Relaxed structures from a DFT study of Si on O's site in YOF (R-3m)

They can include metastable forms and reference structures, such as a clean host or a free molecule. Learned potentials proposed many of the starting structures, and made any amorphous part.

A periodic cell (F44O43SiY44, charge +3, atomic moments summing to 0.6 μB), relaxed in r2SCAN:
132
Lattice="-1.8981 -1.0959 12.5995 -11.3886 2.1917 -6.2998 3.7962 -10.9587 -6.2998" pbc="T T T"
Si -7.614 -7.248 -9.45
O -6.187 -7.86 -8.73
O -7.604 -4.288 -8.581
Y -3.747 -8.821 -8.047
Y -5.725 -5.37 -8.02
Y -7.601 -9.13 -7.497
F -4 -6.688 -7.175
F -1.95 -9.863 -7.029
F -9.507 -3.28 -6.993
F -7.585 -6.637 -6.869
F -0.102 -8.74 -5.709
F -2 -5.524 -5.7
F -3.784 -8.757 -5.622
F -9.494 -5.455 -5.634
F -5.676 -5.457 -5.633
F -7.591 -2.184 -5.621
F -7.59 -8.833 -5.385
F -9.752 1.225 -5.444
Y 1.684 -9.763 -4.855
Y -1.948 -9.851 -4.564
Y -3.81 -6.569 -4.58
Y -0.055 -6.541 -4.601
Y -9.47 -3.324 -4.571
Y -5.688 -3.275 -4.554
Y -7.602 -0.019 -4.559
Y -7.576 -6.538 -4.537
O -5.679 -7.67 -4.021
O -1.906 -7.67 -4.016
O 1.794 -7.698 -4.036
O -7.571 -4.375 -3.994
O -3.802 -4.38 -4.013
O -9.496 -1.127 -4.023
O -5.723 -1.085 -4.01
O 2.351 -10.039 -2.403
O -5.688 -9.877 -2.274
O -1.899 -9.875 -2.285
O -7.581 -6.562 -2.288
O -3.778 -6.565 -2.32
O 0.002 -6.56 -2.297
O -9.482 -3.291 -2.306
O -5.668 -3.26 -2.267
O -1.916 -3.286 -2.306
O -11.399 0.024 -2.333
O -7.615 -0.009 -2.307
O -3.821 0 -2.309
Y -1.893 -7.663 -1.762
Y -9.493 -7.63 -1.807
Y -5.66 -7.646 -1.785
Y -0.03 -4.381 -1.767
Y -1.923 -1.115 -1.759
Y 1.907 -7.557 -1.725
Y -7.577 -4.376 -1.715
Y -3.793 -4.383 -1.737
Y -9.46 -1.169 -1.744
Y -5.691 -1.094 -1.728
F 0.181 -8.859 -0.844
F -7.539 -8.79 -0.77
F -3.782 -8.761 -0.705
F -5.685 -5.466 -0.7
F -1.911 -5.479 -0.689
F -9.499 -5.419 -0.717
F -7.596 -2.187 -0.672
F -0.019 -2.224 -0.68
F -3.707 -2.12 -0.61
F -9.421 1.075 -0.613
F -9.485 -7.612 0.453
F -1.828 -7.71 0.618
F -5.632 -7.631 0.605
F -0.031 -10.954 0.68
F -7.591 -4.406 0.71
F -3.81 -4.355 0.686
F -0.007 -4.41 0.68
F -9.515 -1.092 0.683
F -5.675 -1.07 0.698
F -1.68 -0.968 0.853
Y -7.41 -8.669 1.444
Y -3.769 -8.762 1.692
Y 0.01 -8.768 1.708
Y -9.503 -5.498 1.721
Y -1.907 -5.522 1.706
Y -5.667 -5.431 1.724
Y -0.012 -2.382 1.686
Y -11.406 -2.212 1.719
Y -7.615 -2.195 1.742
Y -3.813 -2.188 1.747
Y -9.456 1.06 1.826
O 1.895 -9.853 2.249
O -1.912 -9.853 2.255
O -5.735 -9.805 2.286
O -7.515 -6.605 2.28
O -3.795 -6.592 2.257
O -0.002 -6.577 2.281
O -9.5 -3.295 2.273
O -5.698 -3.256 2.302
O -1.919 -3.324 2.277
O -11.411 -0.027 2.312
O -7.585 -0.01 2.31
O -3.772 0.072 2.308
O -3.82 -8.782 3.978
O -0.011 -8.766 3.971
O -5.706 -5.458 4.01
O -1.927 -5.499 3.987
O -11.42 -2.203 3.989
O -7.623 -2.172 4.038
O -3.8 -2.181 4.002
Y -1.92 -9.849 4.49
Y -3.816 -6.587 4.531
Y -11.424 -0.021 4.537
Y -0.007 -6.586 4.55
Y -1.952 -3.363 4.55
Y -5.717 -3.277 4.573
Y -9.519 -3.232 4.57
Y -7.597 0.006 4.591
Y -3.862 -0.038 4.573
F -0.072 -10.965 5.537
F -1.914 -7.664 5.582
F -7.597 -4.382 5.605
F -3.807 -4.382 5.595
F -0.016 -4.368 5.57
F -5.685 -1.084 5.601
F -1.979 -1.121 5.69
F -9.62 -1.033 5.686
F -0.014 -6.59 6.983
F -5.71 -3.271 6.974
F -1.909 -3.285 6.974
F -7.63 0 6.985
Y -3.826 -4.383 8.013
Y -5.722 -1.098 8.03
Y -1.962 -1.122 8.114
O -1.948 -5.487 8.554
O -3.831 -2.202 8.603
O -1.929 -1.093 10.331

A periodic cell (F44O43SiY44, charge +6), relaxed in r2SCAN:
132
Lattice="-1.8981 -1.0959 12.5995 -11.3886 2.1917 -6.2998 3.7962 -10.9587 -6.2998" pbc="T T T"
F -7.47 -8.948 -10.421
Si -7.39 -6.467 -9.498
O -6.032 -7.237 -8.971
O -7.34 -4.927 -8.936
Y -3.582 -8.874 -7.956
Y -7.543 -8.914 -7.829
Y -5.495 -5.379 -7.638
F -9.227 -3.325 -7.186
F -1.851 -9.854 -6.965
F -3.888 -6.729 -7.034
F -7.365 -6.593 -6.83
F -1.995 -5.496 -5.699
F -9.478 -5.426 -5.696
F -7.578 -8.836 -5.618
F -3.749 -8.787 -5.572
F -0.037 -8.758 -5.645
F -7.555 -2.145 -5.595
F -9.441 1.002 -5.65
F -5.579 -5.386 -5.477
Y 1.74 -9.746 -4.741
Y -0.115 -6.473 -4.613
Y -5.677 -9.832 -4.521
Y -1.923 -9.825 -4.494
Y -3.769 -6.563 -4.505
Y -7.569 -6.542 -4.544
Y -9.423 -3.302 -4.546
Y -5.658 -3.235 -4.477
Y -7.525 -0.069 -4.493
O 1.763 -7.502 -4.052
O -1.891 -7.65 -3.978
O -5.687 -7.643 -4.013
O -7.554 -4.371 -3.99
O -3.758 -4.353 -3.971
O -9.466 -1.121 -3.974
O -5.642 -1.078 -3.932
O 2.691 -9.471 -2.632
O -5.732 -9.812 -2.275
O -3.797 -6.557 -2.28
O -7.58 -6.549 -2.282
O -0.067 -6.48 -2.257
O -9.453 -3.305 -2.272
O -1.889 -3.229 -2.307
O -11.368 0.034 -2.286
O -1.981 -9.82 -2.208
O -5.672 -3.266 -2.247
O -7.545 -0.069 -2.211
O -3.741 0.056 -2.235
Y -9.479 -7.63 -1.868
Y -5.696 -7.617 -1.763
Y -0.037 -4.288 -1.784
Y -1.944 -7.618 -1.716
Y 1.729 -7.503 -1.724
Y -7.545 -4.382 -1.732
Y -3.756 -4.34 -1.732
Y -9.458 -1.145 -1.712
Y -5.619 -1.103 -1.658
Y -1.889 -1.077 -1.749
F 0.233 -8.9 -0.909
F -9.395 1.337 -0.818
F -7.685 -8.743 -0.702
F -9.536 -5.542 -0.697
F -5.654 -5.448 -0.663
F -1.92 -5.433 -0.67
F -0.027 -2.133 -0.655
F -3.945 -8.674 -0.571
F -3.747 -2.159 -0.64
F -7.559 -2.326 -0.542
F -1.789 -7.725 0.601
F 0.133 -4.422 0.586
F -9.478 -0.989 0.647
F -0.038 -10.932 0.686
F -3.75 -4.311 0.71
F -1.892 -0.951 0.738
F -5.619 -1.01 0.769
F -5.945 -7.505 0.9
F -7.601 -4.735 0.931
Y -7.408 -9.033 1.461
O -9.19 -7.53 1.483
Y -9.736 -5.227 1.477
Y 0.017 -8.744 1.704
Y -1.842 -5.487 1.677
Y -5.489 -5.343 1.652
Y 0.038 -2.366 1.68
Y -11.444 -2.084 1.693
Y -3.738 -8.773 1.751
Y -7.57 -2.126 1.771
Y -3.745 -2.12 1.75
O 1.925 -9.823 2.229
O -3.722 -6.576 2.227
O 0.038 -6.543 2.247
O -1.854 -3.288 2.248
O -1.887 -9.835 2.283
O -9.532 -3.239 2.327
O -5.663 -3.231 2.271
O -11.41 0.043 2.269
O -7.599 0.019 2.338
O -5.685 -9.9 2.389
O -3.703 0.14 2.464
O 0.017 -8.728 3.934
O -5.767 -5.543 3.9
O -3.752 -8.75 4.012
O -1.892 -5.461 3.962
O -3.811 -2.196 4.011
O -11.419 -2.12 3.991
O -7.576 -2.144 4.023
Y -1.846 -9.814 4.54
Y -3.738 -6.568 4.515
Y -0.009 -6.544 4.488
Y -5.704 -3.275 4.542
Y -1.902 -3.31 4.529
Y -11.435 0.04 4.502
Y -9.491 -3.049 4.591
Y -7.649 0.056 4.613
Y -4.01 -0.082 4.665
F -1.944 -0.796 5.44
F -7.74 -4.387 5.531
F -3.834 -4.41 5.545
F -1.886 -7.642 5.593
F 0.004 -4.329 5.569
F -9.498 -1.052 5.608
F -5.738 -1.12 5.638
F 0.173 -10.77 5.678
F -0.082 -6.435 6.886
F -5.764 -3.325 6.924
F -1.92 -3.146 6.87
F -7.616 0.007 7.024
Y -3.837 -4.334 7.991
Y -1.939 -1.07 8.022
Y -5.699 -1.07 8.071
O -1.932 -5.402 8.529
O -3.824 -2.175 8.564
O -1.931 -1.057 10.257

A periodic cell (F44O43SiY44, charge +5, atomic moments summing to 0.5 μB), relaxed in r2SCAN:
132
Lattice="-1.8981 -1.0959 12.5995 -11.3886 2.1917 -6.2998 3.7962 -10.9587 -6.2998" pbc="T T T"
F -7.491 -8.98 -10.387
Si -7.477 -6.545 -9.43
O -6.148 -7.354 -8.886
O -7.46 -5.005 -8.856
Y -3.592 -8.879 -7.941
Y -7.551 -8.951 -7.789
Y -5.475 -5.389 -7.752
F -9.264 -3.324 -7.159
F -3.9 -6.745 -7.052
F -1.864 -9.885 -6.956
F -7.401 -6.639 -6.793
F -2.007 -5.514 -5.677
F -9.5 -5.43 -5.672
F -7.588 -8.878 -5.58
F -3.756 -8.793 -5.56
F -0.057 -8.773 -5.64
F -7.567 -2.153 -5.578
F -9.434 1.067 -5.605
F -5.572 -5.395 -5.529
Y 1.722 -9.77 -4.738
Y -0.115 -6.494 -4.586
Y -5.688 -9.852 -4.497
Y -1.935 -9.847 -4.49
Y -3.79 -6.567 -4.503
Y -7.563 -6.547 -4.541
Y -9.436 -3.315 -4.528
Y -5.668 -3.257 -4.481
Y -7.55 -0.048 -4.486
O -5.691 -7.657 -4.006
O -1.909 -7.664 -3.965
O 1.726 -7.529 -4.022
O -7.558 -4.382 -3.985
O -9.47 -1.133 -3.96
O -3.769 -4.362 -3.95
O -5.659 -1.086 -3.932
O 2.586 -9.539 -2.572
O -7.578 -6.558 -2.269
O -3.811 -6.56 -2.269
O -1.899 -3.246 -2.277
O -11.369 -0.002 -2.259
O -1.962 -9.851 -2.224
O -5.736 -9.818 -2.241
O -0.095 -6.487 -2.236
O -9.454 -3.327 -2.248
O -5.679 -3.283 -2.242
O -7.553 -0.061 -2.223
O -3.754 0.039 -2.232
Y -9.483 -7.642 -1.861
Y -0.045 -4.303 -1.752
Y -5.69 -7.627 -1.736
Y -1.964 -7.638 -1.707
Y 1.697 -7.515 -1.695
Y -7.545 -4.388 -1.703
Y -3.774 -4.359 -1.698
Y -9.457 -1.159 -1.692
Y -5.639 -1.119 -1.657
Y -1.902 -1.093 -1.73
F 0.179 -8.899 -0.86
F -9.399 1.272 -0.768
F -7.73 -8.72 -0.667
F -9.541 -5.606 -0.656
F -3.832 -8.73 -0.628
F -5.679 -5.465 -0.628
F -1.935 -5.449 -0.649
F -7.558 -2.241 -0.582
F -3.768 -2.173 -0.633
F -0.023 -2.14 -0.628
F -1.806 -7.714 0.637
F 0.116 -4.432 0.612
F -0.03 -10.953 0.702
F -5.732 -7.669 0.697
F -3.784 -4.339 0.732
F -9.497 -1.04 0.686
F -1.909 -0.98 0.737
F -7.641 -4.502 0.781
F -5.636 -1.044 0.788
Y -7.385 -8.905 1.517
O -9.326 -7.624 1.542
Y -9.676 -5.285 1.535
Y 0.009 -8.754 1.717
Y -1.873 -5.496 1.699
Y -5.59 -5.421 1.734
Y 0.035 -2.365 1.702
Y -11.435 -2.113 1.733
Y -3.75 -8.775 1.753
Y -7.58 -2.164 1.782
Y -3.771 -2.168 1.76
O 1.924 -9.837 2.238
O -1.89 -9.852 2.287
O -3.762 -6.588 2.265
O 0.024 -6.553 2.274
O -5.693 -3.275 2.305
O -1.864 -3.301 2.269
O -11.405 0.023 2.316
O -7.614 0.006 2.348
O -5.693 -9.874 2.426
O -9.53 -3.285 2.39
O -3.726 0.101 2.456
O 0.009 -8.742 3.945
O -3.741 -8.767 4.032
O -5.651 -5.474 4.037
O -1.891 -5.477 3.983
O -3.812 -2.21 4.023
O -11.431 -2.127 4.026
O -7.58 -2.147 4.047
Y -1.851 -9.831 4.546
Y -0.007 -6.56 4.524
Y -11.442 0.037 4.549
Y -3.725 -6.577 4.556
Y -5.695 -3.272 4.577
Y -1.899 -3.326 4.558
Y -9.499 -3.059 4.63
Y -7.642 0.047 4.622
Y -3.991 -0.091 4.661
F -7.771 -4.414 5.506
F -1.953 -0.856 5.483
F -1.867 -7.651 5.628
F -3.765 -4.386 5.625
F 0 -4.361 5.596
F -9.51 -1.057 5.632
F 0.147 -10.797 5.671
F -5.73 -1.111 5.659
F -0.031 -6.466 6.932
F -5.776 -3.336 6.938
F -1.884 -3.161 6.918
F -7.637 0.007 7.038
Y -3.841 -4.351 8.017
Y -1.937 -1.095 8.045
Y -5.703 -1.084 8.08
O -1.936 -5.418 8.552
O -3.832 -2.196 8.579
O -1.94 -1.072 10.275

A periodic cell (F44O43SiY44, charge -4), relaxed in r2SCAN:
132
Lattice="-1.8981 -1.0959 12.5995 -11.3886 2.1917 -6.2998 3.7962 -10.9587 -6.2998" pbc="T T T"
Si -7.5 -8.678 -10.931
O -7.616 -4.364 -8.556
O -5.712 -7.635 -8.423
Y -7.6 -8.756 -8.193
Y -3.788 -8.666 -8.106
Y -5.578 -5.464 -8.01
F -1.908 -9.894 -6.977
F -9.478 -3.29 -6.992
F -7.643 -6.563 -6.95
F -3.726 -6.54 -6.871
F -9.424 0.191 -5.941
F -7.587 -8.781 -5.56
F -3.805 -8.754 -5.618
F -0.158 -8.709 -5.634
F -9.513 -5.488 -5.612
F -5.698 -5.472 -5.599
F -1.875 -5.447 -5.582
F -7.586 -2.231 -5.62
Y -5.706 -9.87 -4.599
Y -1.972 -9.847 -4.564
Y -7.596 -6.613 -4.584
Y -3.804 -6.57 -4.552
Y -0.02 -6.53 -4.567
Y -5.714 -3.289 -4.57
Y -7.607 -0.031 -4.564
Y 1.578 -9.795 -4.523
Y -9.458 -3.346 -4.536
O 1.864 -7.616 -4.061
O -5.686 -7.671 -4.015
O -1.923 -7.646 -3.985
O -7.595 -4.437 -4.015
O -3.817 -4.381 -4.023
O -5.672 -1.098 -4.017
O -9.391 -1.245 -3.889
O -5.66 -9.889 -2.36
O -1.94 -9.811 -2.257
O -7.588 -6.617 -2.289
O -3.806 -6.575 -2.279
O -0.009 -6.561 -2.292
O -9.471 -3.317 -2.274
O -5.755 -3.294 -2.343
O -1.949 -3.286 -2.333
O -7.566 0.019 -2.287
O -3.779 0.003 -2.281
O 1.775 -9.802 -2.245
O -11.353 -0.103 -2.246
Y -9.483 -7.665 -1.659
Y -5.689 -7.697 -1.743
Y -1.907 -7.657 -1.711
Y 1.922 -7.657 -1.746
Y -7.604 -4.417 -1.715
Y -3.842 -4.381 -1.743
Y -0.019 -4.371 -1.74
Y -9.446 -1.095 -1.695
Y -5.704 -1.082 -1.742
Y -1.893 -1.096 -1.702
F -3.927 -2.323 -0.781
F -3.817 -8.778 -0.687
F -5.71 -5.423 -0.729
F -1.904 -5.45 -0.705
F -9.603 -5.346 -0.721
F -0.273 -2.321 -0.653
F -7.576 -2.179 -0.688
F -9.483 1.067 -0.676
F -7.26 -8.96 -0.605
F -0.05 -8.737 -0.646
F -8.641 -7.146 0.359
F -2.603 -0.784 0.402
F -5.525 -7.489 0.581
F 0.06 -4.514 0.644
F -7.601 -4.329 0.647
F 0.006 -10.948 0.704
F -1.902 -7.649 0.678
F -3.788 -4.397 0.669
F -9.477 -1.109 0.721
F -5.704 -1.104 0.663
Y -9.464 -5.483 1.741
Y -1.865 -5.464 1.742
Y -7.562 -2.218 1.738
Y -3.795 -2.162 1.74
Y 0.004 -8.762 1.752
Y -3.833 -8.698 1.805
Y 0.11 -2.464 1.768
Y -11.379 -2.182 1.758
Y -7.218 -8.413 1.877
Y -5.603 -5.494 1.853
O -5.631 -9.964 2.185
O -1.926 -3.291 2.237
O 1.9 -9.867 2.305
O -1.871 -9.849 2.296
O 0.01 -6.58 2.304
O -3.646 -6.505 2.301
O -9.483 -3.273 2.305
O -5.661 -3.262 2.296
O -11.389 -0.003 2.311
O -7.592 -0.01 2.269
O -7.566 -6.261 2.431
O -3.998 -0.009 2.404
O 0.029 -8.734 3.984
O -1.868 -5.43 4.024
O -11.401 -2.187 4.026
O -7.554 -2.199 3.977
O -3.765 -2.181 4.032
O -3.678 -8.813 4.076
O -5.593 -5.333 4.138
Y -3.834 -6.615 4.535
Y -1.85 -9.858 4.562
Y -0.006 -6.546 4.57
Y -9.478 -3.291 4.563
Y -1.88 -3.267 4.565
Y -5.661 -3.232 4.583
Y -11.373 0.012 4.625
Y -7.584 0.008 4.559
Y -3.817 0.016 4.609
F -9.291 -1.123 5.544
F -1.857 -7.641 5.632
F -7.586 -4.346 5.634
F -5.675 -1.081 5.629
F -1.893 -1.078 5.635
F 0.021 -10.677 5.677
F 0.032 -4.405 5.67
F -3.733 -4.329 5.68
F -0.038 -6.526 7.033
F -5.686 -3.268 7.004
F -1.863 -3.264 7.007
F -7.515 0.003 6.977
Y -3.806 -4.357 8.03
Y -1.876 -1.085 8.047
Y -5.697 -1.063 8.054
O -1.909 -5.446 8.606
O -3.779 -2.168 8.593
O -1.882 -1.091 10.34

A periodic cell (F44O43SiY44, charge -3, atomic moments summing to 0.6 μB), relaxed in r2SCAN:
132
Lattice="-1.8981 -1.0959 12.5995 -11.3886 2.1917 -6.2998 3.7962 -10.9587 -6.2998" pbc="T T T"
Si -7.528 -8.708 -10.912
O -7.609 -4.381 -8.557
O -5.66 -7.623 -8.462
Y -7.59 -8.768 -8.181
Y -3.79 -8.733 -8.069
Y -5.634 -5.457 -7.986
F -1.917 -9.893 -6.984
F -7.619 -6.578 -6.967
F -9.476 -3.305 -6.992
F -3.735 -6.546 -6.901
F -9.418 0.205 -5.931
F -7.592 -8.792 -5.57
F -3.813 -8.762 -5.618
F -0.169 -8.713 -5.631
F -9.508 -5.511 -5.613
F -5.701 -5.487 -5.597
F -1.875 -5.463 -5.585
F -7.58 -2.246 -5.617
Y -1.982 -9.856 -4.555
Y -7.599 -6.631 -4.577
Y -3.805 -6.578 -4.557
Y -0.023 -6.536 -4.557
Y -5.711 -3.303 -4.564
Y -7.605 -0.041 -4.564
Y 1.567 -9.8 -4.521
Y -9.457 -3.364 -4.541
O 1.865 -7.625 -4.052
O -5.686 -7.686 -4.022
O -1.928 -7.651 -3.985
O -7.593 -4.455 -4.014
O -3.816 -4.394 -4.024
O -5.678 -1.113 -4.013
O -9.384 -1.26 -3.891
O -5.67 -9.905 -2.355
O -1.947 -9.827 -2.255
O -7.59 -6.632 -2.287
O -3.811 -6.587 -2.285
O -0.014 -6.576 -2.289
O -9.48 -3.334 -2.277
O -5.757 -3.309 -2.342
O -1.949 -3.301 -2.331
O -7.572 0 -2.279
O -3.788 0.001 -2.278
O 1.777 -9.819 -2.238
O -11.361 -0.117 -2.241
Y -9.495 -7.677 -1.664
Y -5.687 -7.709 -1.748
Y -1.915 -7.67 -1.716
Y 1.911 -7.671 -1.74
Y -7.609 -4.43 -1.719
Y -3.84 -4.396 -1.748
Y -0.022 -4.387 -1.735
Y -9.457 -1.121 -1.694
Y -5.701 -1.105 -1.736
Y -1.899 -1.106 -1.697
F -3.934 -2.343 -0.769
F -3.821 -8.792 -0.683
F -1.916 -5.47 -0.699
F -9.601 -5.357 -0.724
F -5.711 -5.434 -0.717
F -7.583 -2.205 -0.683
F -9.481 1.069 -0.687
F -7.26 -8.977 -0.595
F -0.058 -8.743 -0.643
F -0.275 -2.337 -0.643
F -8.681 -7.172 0.371
F -2.611 -0.792 0.406
F -5.531 -7.51 0.602
F -0.005 -10.961 0.708
F -1.92 -7.664 0.689
F 0.048 -4.541 0.651
F -7.596 -4.359 0.662
F -3.791 -4.416 0.682
F -9.487 -1.117 0.715
F -5.712 -1.106 0.667
Y -9.467 -5.495 1.743
Y -1.888 -5.489 1.745
Y -7.575 -2.222 1.737
Y -3.796 -2.171 1.741
Y -9.512 1.074 1.707
Y 0.003 -8.774 1.752
Y -3.801 -8.741 1.78
Y -7.256 -8.453 1.84
Y -5.62 -5.464 1.811
Y 0.109 -2.493 1.768
Y -11.39 -2.201 1.755
O -5.626 -9.948 2.222
O -1.927 -3.313 2.247
O -1.883 -9.865 2.303
O 1.894 -9.88 2.306
O 0 -6.593 2.306
O -3.701 -6.541 2.324
O -9.489 -3.286 2.304
O -5.669 -3.276 2.295
O -11.398 -0.019 2.303
O -7.604 -0.025 2.274
O -7.543 -6.316 2.439
O -4.002 -0.02 2.41
O 0.012 -8.75 3.986
O -1.888 -5.453 4.025
O -11.405 -2.204 4.026
O -7.55 -2.222 3.976
O -3.774 -2.2 4.034
O -3.729 -8.793 4.053
O -5.608 -5.39 4.103
Y -1.878 -9.861 4.568
Y -3.807 -6.592 4.568
Y -0.01 -6.562 4.572
Y -9.484 -3.298 4.564
Y -5.661 -3.262 4.584
Y -1.886 -3.279 4.57
Y -11.382 -0.007 4.619
Y -7.589 -0.013 4.559
Y -3.825 0.001 4.616
F -1.873 -7.654 5.627
F -7.583 -4.365 5.634
F -9.285 -1.146 5.554
F -5.687 -1.104 5.631
F -1.898 -1.093 5.629
F 0.002 -10.684 5.675
F -3.75 -4.365 5.67
F 0.018 -4.421 5.666
F -0.04 -6.546 7.034
F -5.688 -3.285 7
F -1.88 -3.282 7.002
F -7.523 0 6.989
Y -3.811 -4.369 8.036
Y -1.885 -1.1 8.047
Y -5.699 -1.089 8.056
O -1.916 -5.457 8.611
O -3.787 -2.183 8.595
O -1.888 -1.103 10.343

A periodic cell (F22O21SiY22, charge -2), relaxed in r2SCAN:
66
Lattice="7.5924 -6.5752 0 -7.5924 -2.1917 6.2998 -1.8981 -7.6711 -6.2998" pbc="T T T"
F 0.083 -9.42 -5.839
Y 3.52 -12.991 -4.505
Y 1.81 -9.82 -4.518
Si -1.867 -7.631 -4.473
O 3.717 -10.849 -3.974
O 1.947 -7.636 -4.016
O 0.007 -11.114 -3.887
O -5.714 -9.863 -2.275
O -1.914 -9.9 -2.277
O 1.805 -9.83 -2.289
O 5.622 -9.833 -2.264
O -0.045 -13.208 -2.181
O -3.947 -6.502 -2.233
O 0.09 -6.455 -2.215
Y -1.917 -7.642 -1.832
Y -3.789 -10.95 -1.721
Y -0.048 -10.954 -1.679
Y 3.736 -10.924 -1.713
Y -5.719 -7.684 -1.698
Y 1.871 -7.655 -1.71
Y 5.679 -7.645 -1.664
Y -0.04 -4.326 -1.7
F -5.526 -12.062 -0.745
F -1.94 -11.868 -0.69
F -3.793 -8.762 -0.688
F 3.599 -8.838 -0.72
F -0.053 -8.717 -0.672
F -1.959 -5.469 -0.691
F -0.124 -2.259 -0.7
F 1.83 -11.956 -0.62
F -7.462 -8.822 -0.572
F 1.944 -5.476 -0.621
F -1.841 -13.847 0.542
F 5.359 -7.859 0.532
F -3.806 -10.9 0.729
F -0.029 -10.886 0.722
F 1.851 -7.689 0.702
F -5.569 -7.537 0.658
F -0.028 -4.526 0.653
F -3.811 -4.384 0.714
F 3.681 -4.288 0.674
F -1.923 -7.658 0.752
Y -1.949 -11.998 1.776
Y -0.023 -8.756 1.758
Y 3.778 -8.776 1.776
Y -3.758 -8.749 1.757
Y -7.339 -8.486 1.828
Y -1.924 -5.534 1.767
Y 1.838 -5.54 1.789
Y -5.678 -5.386 1.778
Y 0.006 -2.477 1.772
O -1.902 -9.817 2.334
O 1.868 -9.834 2.33
O -3.819 -6.551 2.344
O -0.019 -6.603 2.329
O 3.678 -6.595 2.331
O -1.966 -3.38 2.325
O -7.571 -6.368 2.358
O -3.808 -8.755 4.03
O -0.009 -8.765 4.048
O -1.86 -5.526 4.019
O -5.686 -5.446 4.062
Y -3.808 -6.549 4.601
Y -5.717 -3.27 4.646
Y -0.021 -6.607 4.662
F -1.993 -7.627 5.664

A periodic cell (F22O21SiY22), relaxed in r2SCAN:
66
Lattice="7.5924 -6.5752 0 -7.5924 -2.1917 6.2998 -1.8981 -7.6711 -6.2998" pbc="T T T"
F -0.157 -8.669 -5.535
Y 3.61 -13.057 -4.777
Y 1.867 -9.836 -4.576
Y -1.898 -9.911 -4.548
O 3.695 -10.905 -4.112
O 0.003 -10.957 -4.01
Si -1.932 -6.465 -3.06
O -3.913 -6.617 -2.51
O 0.163 -6.616 -2.467
O 0.007 -13.165 -2.338
O -5.687 -9.87 -2.326
O -1.888 -9.935 -2.303
O 1.941 -9.871 -2.295
O 5.685 -9.812 -2.282
Y 3.884 -11.041 -1.806
Y -5.708 -7.683 -1.839
Y 1.939 -7.703 -1.76
Y -0.089 -4.472 -1.805
Y -3.831 -10.991 -1.718
Y 0.071 -11.021 -1.744
Y 5.714 -7.686 -1.738
Y -1.873 -8.088 -1.202
F 1.941 -12.088 -0.745
F -5.769 -11.976 -0.651
F -1.854 -12.038 -0.732
F -7.539 -8.769 -0.748
F 1.842 -5.518 -0.703
F -0.007 -2.205 -0.687
F -3.883 -8.8 -0.635
F 0.109 -8.816 -0.628
F 3.877 -8.7 -0.639
F -1.897 -5.496 -0.425
F -1.914 -14.224 0.468
F -3.732 -10.965 0.639
F -5.626 -7.628 0.624
F 3.696 -4.331 0.593
F 0.041 -10.944 0.654
F 1.867 -7.704 0.672
F -3.834 -4.342 0.665
F 0.017 -4.332 0.707
F 5.855 -7.577 0.776
F -1.885 -7.68 0.96
Y -7.411 -8.67 1.568
Y -1.899 -12.163 1.735
Y 3.788 -8.775 1.707
Y 1.839 -5.485 1.678
Y -5.667 -5.445 1.705
Y -3.767 -8.809 1.788
Y 0.036 -8.804 1.803
Y -1.923 -5.449 1.796
O -5.63 -9.882 2.209
O 3.721 -6.586 2.169
O -7.507 -6.515 2.2
O -1.868 -9.915 2.304
O 1.913 -9.856 2.324
O -3.814 -6.569 2.297
O -0.011 -6.558 2.283
O -1.9 -3.277 2.294
O -3.8 -8.777 3.997
O 0.011 -8.756 4.028
O -5.727 -5.482 4.001
O -1.947 -5.47 4.063
Y -3.873 -6.581 4.529
Y -0.004 -6.551 4.526
Y -5.709 -3.309 4.568
F -1.971 -7.683 5.537

A periodic cell (F22O21SiY22, charge +2), relaxed in r2SCAN:
66
Lattice="7.5924 -6.5752 0 -7.5924 -2.1917 6.2998 -1.8981 -7.6711 -6.2998" pbc="T T T"
F -0.192 -8.737 -5.527
Y 3.514 -13.006 -4.861
Y 1.79 -9.821 -4.575
O -0.147 -10.997 -3.99
O 3.687 -11.002 -4.007
O 1.84 -7.66 -4.018
Si -2.561 -7.978 -3.422
O -2.061 -9.382 -2.479
O 5.662 -9.901 -2.36
O -3.555 -6.897 -2.434
O -0.004 -13.173 -2.258
O 1.839 -9.872 -2.339
O -5.697 -9.826 -2.338
O 0.085 -6.537 -2.188
Y 0.04 -11.001 -1.757
Y 3.787 -10.935 -1.778
Y 5.662 -7.703 -1.832
Y 0.019 -4.345 -1.81
Y -3.859 -10.904 -1.72
Y -5.699 -7.711 -1.746
Y 1.95 -7.682 -1.727
Y -1.567 -7.479 -1.2
F 2.02 -12.111 -0.852
F -1.917 -11.845 -0.807
F 3.696 -8.867 -0.783
F 0.018 -2.247 -0.791
F -5.788 -11.944 -0.688
F -7.594 -8.791 -0.662
F 1.928 -5.469 -0.69
F 0.024 -8.867 -0.591
F -3.777 -8.781 -0.582
F -2.002 -5.406 -0.621
F 5.565 -7.879 0.402
F -1.977 -14.267 0.649
F 0.06 -11.062 0.632
F -0.063 -4.517 0.594
F 3.649 -4.26 0.611
F -3.859 -11.031 0.703
F 1.877 -7.677 0.675
F -5.718 -7.647 0.657
F -3.838 -4.374 0.705
F -1.901 -7.669 0.943
Y -0.091 -2.445 1.448
Y -1.934 -12.082 1.688
Y -3.846 -8.799 1.732
Y 3.813 -8.748 1.699
Y -5.698 -5.477 1.701
Y 1.819 -5.519 1.729
Y 0.029 -8.811 1.802
Y -7.6 -8.748 1.772
Y -1.968 -5.49 1.843
O -1.896 -9.923 2.214
O 3.734 -6.506 2.237
O 1.905 -9.851 2.302
O -7.623 -6.6 2.264
O -3.843 -6.592 2.293
O -0.025 -6.579 2.33
O -1.897 -3.341 2.316
O -3.808 -8.793 3.976
O -0.028 -8.77 4.027
O -5.713 -5.462 3.955
O -1.946 -5.454 4.079
Y -3.865 -6.572 4.52
Y -5.699 -3.263 4.541
Y -0.013 -6.577 4.566
F -1.982 -7.684 5.534
